Computed properties of Nb5V (C2/m)

The starting structure is a calculated one from the Alexandria database (agm003299169).

How was it computed?
Structure relaxed by r2SCAN in our DFT code. Also run on that structure: the hybrid HSE06 (our DFT code). Relaxed separately: PBEsol (our DFT code) and the machine-learned potential PET-MAD-S 1.6.

Computing times, on virtual CPUs of a shared AMD EPYC server
Method | k-points | One run
r2SCAN (our DFT code) | 12×12×6 | 2.1 min on 1 CPU
r2SCAN (VASP) | 12×12×6 | not given
PBEsol (our DFT code) | 12×12×6 | 90 s on 1 CPU
r2SCAN-L (VASP) | 12×12×6 | not given
OFR2 (VASP) | 12×12×6 | not given
r2SCAN+SOC (our DFT code) | 12×12×6 | 1.7 min on 4 CPUs
HSE06 (our DFT code) | 11×11×6 | 1.7 min on 8 CPUs
PET-MAD-S 1.6 | n/a | under 1 s on 1 CPU
One run is the wall time to compute the 6-atom cell from scratch, at fixed geometry with those k-points, plus any analysis of its bands, orbitals and charges, which differs between methods.

HSE06 tends to make a metal's bands too wide and its moments too large, so a GGA is often nearer to measurement. The density of states is a broadened average over interpolated bands, and can be 20% or more from the value at the Fermi level itself.

What does the calculation predict?
Formation energy (eV/atom): r2SCAN gives 0.032, PBEsol gives 0.030, PET-MAD-S 1.6 gives 0.022
Volume per atom (Å³): r2SCAN gives 17.27, PBEsol gives 16.80, PET-MAD-S 1.6 gives 17.47
Bulk modulus (GPa): PBEsol gives 182, PET-MAD-S 1.6 gives 122
Density of states at E_F (states/eV per atom): r2SCAN gives 1.49, HSE06 gives 1.27, PBEsol gives 1.52
Highest phonon at Γ (cm⁻¹): PBEsol gives 206, PET-MAD-S 1.6 gives 190

It has no band gap in r2SCAN, and the states at the Fermi level are mainly Nb d and V d. It has none in HSE06 either.

What is known of its stability?
At 0 K, PBEsol finds no imaginary vibration at the zone centre. In r2SCAN it is unstable against its elements.

Where are the atoms?
The crystal is monoclinic (C2/m). Its primitive cell in extended XYZ format, in Å:
6
Lattice="5.1454 -1.6305 -0.0138 5.1454 1.6305 -0.0138 -2.0287 0 6.181" pbc="T T T"
V -1.014 0 3.09
Nb 0 0 0
Nb 2.113 0 4.083
Nb 6.15 0 2.07
Nb 3.123 0 1.071
Nb 5.139 0 5.083